Relaxed structures: Fe5Al8

In Fe5Al8, one Al atom in 16 (12-fold site) was replaced by Mn, Sb or Au. All runs used one cell of 26 atoms, in which the atoms and the lattice relaxed.

Mn substituting for Al (12-fold site) in Fe5Al8 (I-43m), 1 in 16, spin-polarized, relaxed in PBEsol:
{"group": "R3m", "cell": {"a": 12.275, "c": 7.591}, "sites": [["Al", "9b", 0.0774, 0.1547, 0.5751], ["Al", "9b", 0.1429, 0.0714, 0.0721], ["Al", "9b", 0.2148, 0.4297, 0.0601], ["Al", "18c", 0.0356, 0.3359, 0.6708], ["Fe", "3a", 0, 0, 0.3306], ["Fe", "9b", 0.0966, 0.5483, 0.9166], ["Fe", "9b", 0.1061, 0.5531, 0.5592], ["Fe", "9b", 0.2164, 0.4327, 0.4259], ["Mn", "3a", 0, 0, 0.8174]]}

Sb substituting for Al (12-fold site) in Fe5Al8 (I-43m), 1 in 16, spin-polarized, relaxed in PBEsol:
{"group": "R3m", "cell": {"a": 12.456, "c": 7.554}, "sites": [["Al", "9b", 0.1034, 0.2068, 0.548], ["Al", "9b", 0.1407, 0.0703, 0.0694], ["Al", "9b", 0.2184, 0.4369, 0.0559], ["Al", "18c", 0.0345, 0.3462, 0.711], ["Fe", "3a", 0, 0, 0.3406], ["Fe", "9b", 0.0938, 0.5469, 0.8994], ["Fe", "9b", 0.1071, 0.5535, 0.5556], ["Fe", "9b", 0.2125, 0.4251, 0.4179], ["Sb", "3a", 0, 0, 0.7547]]}

Au substituting for Al (12-fold site) in Fe5Al8 (I-43m), 1 in 16, spin-polarized, relaxed in PBEsol:
{"group": "R3m", "cell": {"a": 12.481, "c": 7.48}, "sites": [["Al", "9b", 0.0913, 0.1827, 0.5617], ["Al", "9b", 0.1396, 0.0698, 0.0629], ["Al", "9b", 0.2171, 0.4343, 0.055], ["Al", "18c", 0.0374, 0.3439, 0.6963], ["Au", "3a", 0, 0, 0.7727], ["Fe", "3a", 0, 0, 0.3341], ["Fe", "9b", 0.0963, 0.5482, 0.9032], ["Fe", "9b", 0.0999, 0.55, 0.5617], ["Fe", "9b", 0.2086, 0.4173, 0.4272]]}
